Cubic MnFePdGa from first principles

This crystal was derived from MnFeNiGa (F-43m) by replacing Ni by Pd.

Structure relaxed by PBEsol in our DFT code. Relaxed separately: the hybrid HSE06 (our DFT code), the machine-learned potential MACE-MPA-0 and TM (VASP).

Computing times, on virtual CPUs of a shared AMD EPYC server
Method | k-points | One run
PBEsol (our DFT code) | 12×12×12 | 50 s on 1 CPU
TM (VASP) | 12×12×12 | not given
r2SCAN (VASP) | 12×12×12 | not given
HSE06 (our DFT code) | 10×10×10 | 52 s on 12 CPUs
RPA@PBEsol (VASP) | n/a | not given
MACE-MPA-0 | n/a | under 1 s on 1 CPU
PBEsol+DMFT (w2dynamics) | 18×18×18 | not given
One run is the wall time to compute the 4-atom cell from scratch, at fixed geometry with those k-points, plus any analysis of its bands, orbitals and charges, which differs between methods. The RPA's time for a cell covers about twenty starts of its program, on the primitive cell and several k-meshes, which count as one run. DMFT's k-points and times are for primitive cells, which can have fewer atoms, and one run covers its bands and all the iterations of its loop.

The formation energy's elemental references include antiferromagnetic fcc Mn. HSE06 tends to make a metal's bands too wide and its moments too large, so a GGA is often nearer to measurement. TM is Tao and Mo's meta-GGA, which comes from an expansion of the density matrix. The density of states is a broadened average over interpolated bands, and can be 20% or more from the value at the Fermi level itself. Bulk MnFePdGa was computed with parallel spins. At its relaxed geometry under PBEsol, the lower of two antiparallel starts ends about 60 meV per magnetic atom higher, and no other order was tried.

The crystal is cubic (F-43m). Its primitive cell in fractional coordinates:
a, b, c = 4.15, 4.15, 4.15 Å; α, β, γ = 60°, 60°, 60°
Mn 0 0 0
Fe 0.75 0.75 0.75
Pd 0.25 0.25 0.25
Ga 0.5 0.5 0.5

Property | PBEsol | HSE06 | MACE-MPA-0 | TM
Formation energy (eV/atom) | −0.174 | n/a | −0.196 | −0.245
Spin moment per atom (μB) | 1.02 | 1.76 | n/a | 1.03
Volume per atom (Å³) | 12.64 | n/a | 13.62 | 12.83
Bulk modulus (GPa) | 195 | n/a | 140 | n/a
Density of states at E_F (states/eV per atom) | 0.56 | 0.85 | n/a | 0.59
Shear modulus (GPa) | 74 | n/a | 53 | n/a

It has no band gap in PBEsol, and the states at the Fermi level are mainly Fe d and Mn d. It has none in HSE06 either. r2SCAN in the program VASP disagrees on the density of states at E_F, giving 1.27 states/eV per atom. Dynamical mean-field theory (PBEsol+DMFT in w2dynamics; U = 6.6 eV and J = 0.82 eV on Fe d; U = 6 eV and J = 0.76 eV on Mn d; U = 5.1 eV and J = 0.7 eV on Pd d) describes the paramagnet at 600 K. Such results depend on U and J. The paramagnet is a bad metal, in which d electrons of Mn scatter too strongly to form quasiparticles, so it has no mass enhancement. It has unscreened d moments of up to 3.5 μB.

At 0 K, PBEsol finds no imaginary vibration at the zone centre, though r2SCAN in the program VASP finds it unstable against strain. The RPA's numerical error is about 5 meV per atom in a crystal with a clear gap and 15 in one without (40 in a magnetic metal), or at times three times that, so it doesn't resolve smaller differences. Its formation energies count from magnetic elements whose own energies can be 0.1 to 0.2 eV per atom off. In RPA@PBEsol (VASP), at the PBEsol geometry and so with some strain energy, this crystal's formation energy from the elements is −0.238 eV/atom.